Relaxed structures: NbFeIr2

In NbFeIr2, one Nb atom in 8 was replaced by Ti, Cr or Ta. All runs used one cell of 32 atoms, in which the atoms and the lattice relaxed.

Ti substituting for Nb in NbFeIr2 (P4/mmm), 1 in 8, spin-polarized, relaxed in PBEsol:
{"group": "I4/mmm", "cell": {"a": 7.662, "c": 15.024}, "sites": [["Fe", "8f", 0.25, 0.25, 0.25], ["Fe", "8h", 0.2497, 0.2497, 0], ["Ir", "16n", 0, 0.249, 0.1241], ["Ir", "16n", 0, 0.2499, 0.3749], ["Nb", "2b", 0, 0, 0.5], ["Nb", "4c", 0, 0.5, 0], ["Nb", "4d", 0, 0.5, 0.25], ["Nb", "4e", 0, 0, 0.2495], ["Ti", "2a", 0, 0, 0]]}

Cr substituting for Nb in NbFeIr2 (P4/mmm), 1 in 8, spin-polarized, relaxed in PBEsol (doubtful):
{"group": "I4/mmm", "cell": {"a": 7.639, "c": 15.012}, "sites": [["Cr", "2a", 0, 0, 0], ["Fe", "8f", 0.25, 0.25, 0.25], ["Fe", "8h", 0.245, 0.245, 0], ["Ir", "16n", 0, 0.246, 0.1219], ["Ir", "16n", 0, 0.2503, 0.3748], ["Nb", "2b", 0, 0, 0.5], ["Nb", "4c", 0, 0.5, 0], ["Nb", "4d", 0, 0.5, 0.25], ["Nb", "4e", 0, 0, 0.2503]]}

Ta substituting for Nb in NbFeIr2 (P4/mmm), 1 in 8, spin-polarized, relaxed in PBEsol:
{"group": "I4/mmm", "cell": {"a": 7.661, "c": 15.081}, "sites": [["Fe", "8f", 0.25, 0.25, 0.25], ["Fe", "8h", 0.2498, 0.2498, 0.5], ["Ir", "16n", 0, 0.25, 0.375], ["Ir", "16n", 0, 0.2501, 0.125], ["Nb", "2b", 0, 0, 0.5], ["Nb", "4c", 0, 0.5, 0], ["Nb", "4d", 0, 0.5, 0.25], ["Nb", "4e", 0, 0, 0.2501], ["Ta", "2a", 0, 0, 0]]}
